Tetragonal Rb2PdBr4 from first principles

Rb2PdBr4 was derived from K2PdCl4 (P4/mmm) by replacing Cl by Br, then replacing K by Rb.

Method
VASP relaxed the cell in PBEsol, with PBE PAW potentials (Br, Rb_sv, Pd), a 450 eV cutoff, Gaussian smearing of 0.02 eV. That geometry also served for the hybrid HSE06@PBE (GPAW) and r2SCAN (Quantum ESPRESSO). A copy was also relaxed with the machine-learned potential PET-OMat-S.

Computing times, on virtual CPUs of a shared server
Method | k-points | One run
PBEsol (VASP) | 3×3×6 | not given
r2SCAN (Quantum ESPRESSO) | 3×3×6 | 16 min on 2 CPUs
HSE06@PBE (GPAW) | 2×2×3 | not given
PET-OMat-S | n/a | under 1 s on 1 CPU
One run is the wall time to compute the 7-atom cell from scratch, at fixed geometry with those k-points, plus any analysis of its bands, orbitals and charges, which differs between methods.

The formation energy's elemental references include the Br2 molecule.

Structure
data_Rb2PdBr4
_symmetry_space_group_name_H-M 'P4/mmm'
_symmetry_Int_Tables_number 123
_cell_length_a 7.488
_cell_length_b 7.488
_cell_length_c 4.536
_cell_angle_alpha 90
_cell_angle_beta 90
_cell_angle_gamma 90
loop_
_atom_site_label
_atom_site_fract_x
_atom_site_fract_y
_atom_site_fract_z
Br1 0.2299 0.2299 0
Rb1 0 0.5 0.5
Pd1 0 0 0

Rb has 8 Br at 3.49 Å; Pd has 4 Br at 2.43 Å.

Properties
Property | Method and value
Band gap (eV) | PBEsol gives 1.31, HSE06@PBE gives 2.74, r2SCAN gives 1.55
Formation energy (eV/atom) | PBEsol gives −1.303, PET-OMat-S gives −1.328
Volume per atom (Å³) | PBEsol gives 36.33, PET-OMat-S gives 39.81
Mean static permittivity | PBEsol gives 5.3
Bulk modulus (GPa) | PBEsol gives 11, PET-OMat-S gives 9
Harmonic-mean electron mass (m_e) | PBEsol gives 0.836

In PBEsol the gap is direct; the valence edge is mainly Pd d and Br p; the conduction edge is mainly Pd d and Br p.

Stability
At 0 K, PBEsol finds no imaginary vibration at the zone centre.